Crystal record: V3Te2 (I4/mmm)

V3Te2 was derived from Nb3S2 (I4/mmm) by replacing Nb by Ta, then replacing Ta by V, then replacing S by Te.

r2SCAN+rVV10: meta-GGA DFT (our DFT code), gave the structure
HSE06: hybrid DFT (our DFT code), at the r2SCAN+rVV10 geometry
rVV10: plane-wave DFT (our DFT code), relaxed for itself
LDA: plane-wave DFT (VASP), relaxed for itself

Computing times, on virtual CPUs of a shared AMD EPYC server
Method | k-points | One run
r2SCAN+rVV10 (our DFT code) | 12×12×12 | 69 s on 1 CPU
rVV10 (our DFT code) | 12×12×12 | 61 s on 1 CPU
LDA (VASP) | 12×12×12 | not given
r2SCAN (our DFT code) | 12×12×12 | 46 s on 1 CPU
SCAN+rVV10 (VASP) | 12×12×12 | not given
HSE06 (our DFT code) | 10×10×10 | 46 s on 12 CPUs
PBEsol+DMFT (w2dynamics) | 10×10×10 | not given
One run is the wall time to compute the 5-atom cell from scratch, at fixed geometry with those k-points, plus any analysis of its bands, orbitals and charges, which differs between methods. DMFT's k-points and times are for primitive cells, which can have fewer atoms, and one run covers its bands and all the iterations of its loop.

HSE06 tends to make a metal's bands too wide and its moments too large, so a GGA is often nearer to measurement. The density of states is a broadened average over interpolated bands, and can be 20% or more from the value at the Fermi level itself.

data_V3Te2
_symmetry_space_group_name_H-M 'I4/mmm'
_symmetry_Int_Tables_number 139
_cell_length_a 3.281
_cell_length_b 3.281
_cell_length_c 17.847
_cell_angle_alpha 90
_cell_angle_beta 90
_cell_angle_gamma 90
loop_
_atom_site_label
_atom_site_fract_x
_atom_site_fract_y
_atom_site_fract_z
Te1 0 0 0.1563
V1 0 0 0
V2 0 0 0.4279

Property | r2SCAN+rVV10 | HSE06 | rVV10 | LDA
Formation energy (eV/atom) | −0.248 | n/a | −0.132 | −0.221
Volume per atom (Å³) | 19.22 | n/a | 19.98 | 18.28
Bulk modulus (GPa) | n/a | n/a | 59 | n/a
Density of states at E_F (states/eV per atom) | 0.74 | 0.57 | 0.80 | 0.74
Shear modulus (GPa) | n/a | n/a | 26 | n/a
Highest phonon at Γ (cm⁻¹) | 345 | n/a | 323 | n/a

It has no band gap in r2SCAN+rVV10, and the states at the Fermi level are mainly V d. It has none in HSE06 either. Dynamical mean-field theory (PBEsol+DMFT in w2dynamics; U = 4.9 eV and J = 0.64 eV on V d; a static U of 2 eV on Te p) describes the paramagnet at 600 K. Such results depend on U and J, and some true Mott insulators stay metals. The paramagnet is a Fermi liquid. It has a mass enhancement of 1.3 and no large unscreened d moment.

At 0 K, r2SCAN+rVV10 finds no imaginary vibration at the zone centre.